Relaxed structures: WMoSSe3

Biaxial strain was applied to WMoSSe3 in the (0001) plane. Positive strain is tensile. The atoms and the rest of the lattice relaxed, so that the only stress is the imposed one.

WMoSSe3 (P3m1), -0.75% biaxial strain in the (0001) plane, relaxed in PBE+D3(BJ) (VASP):
{"group": "P3m1", "cell": {"a": 3.221, "c": 12.638}, "sites": [["Mo", "1a", 0, 0, 0.7523], ["S", "1a", 0, 0, 0.1211], ["Se", "1a", 0, 0, 0.3789], ["Se", "1c", "2/3", "1/3", 0.6182], ["Se", "1c", "2/3", "1/3", 0.8866], ["W", "1c", "2/3", "1/3", 0.2428]]}

WMoSSe3 (P3m1), -1.5% biaxial strain in the (0001) plane, relaxed in PBE+D3(BJ) (VASP):
{"group": "P3m1", "cell": {"a": 3.197, "c": 12.675}, "sites": [["Mo", "1a", 0, 0, 0.7523], ["S", "1a", 0, 0, 0.1207], ["Se", "1a", 0, 0, 0.3793], ["Se", "1c", "2/3", "1/3", 0.6179], ["Se", "1c", "2/3", "1/3", 0.887], ["W", "1c", "2/3", "1/3", 0.2428]]}

WMoSSe3 (P3m1), -2.25% biaxial strain in the (0001) plane, relaxed in PBE+D3(BJ) (VASP):
{"group": "P3m1", "cell": {"a": 3.172, "c": 12.712}, "sites": [["Mo", "1a", 0, 0, 0.7524], ["S", "1a", 0, 0, 0.1203], ["Se", "1a", 0, 0, 0.3796], ["Se", "1c", "2/3", "1/3", 0.6176], ["Se", "1c", "2/3", "1/3", 0.8874], ["W", "1c", "2/3", "1/3", 0.2428]]}

WMoSSe3 (P3m1), -2.25% biaxial strain in the (0001) plane, other dimensions held, relaxed in PBE+D3(BJ) (VASP):
{"group": "P3m1", "cell": {"a": 3.172, "c": 12.587}, "sites": [["Mo", "1a", 0, 0, 0.7524], ["S", "1a", 0, 0, 0.1192], ["Se", "1a", 0, 0, 0.3807], ["Se", "1c", "2/3", "1/3", 0.6164], ["Se", "1c", "2/3", "1/3", 0.8886], ["W", "1c", "2/3", "1/3", 0.2427]]}
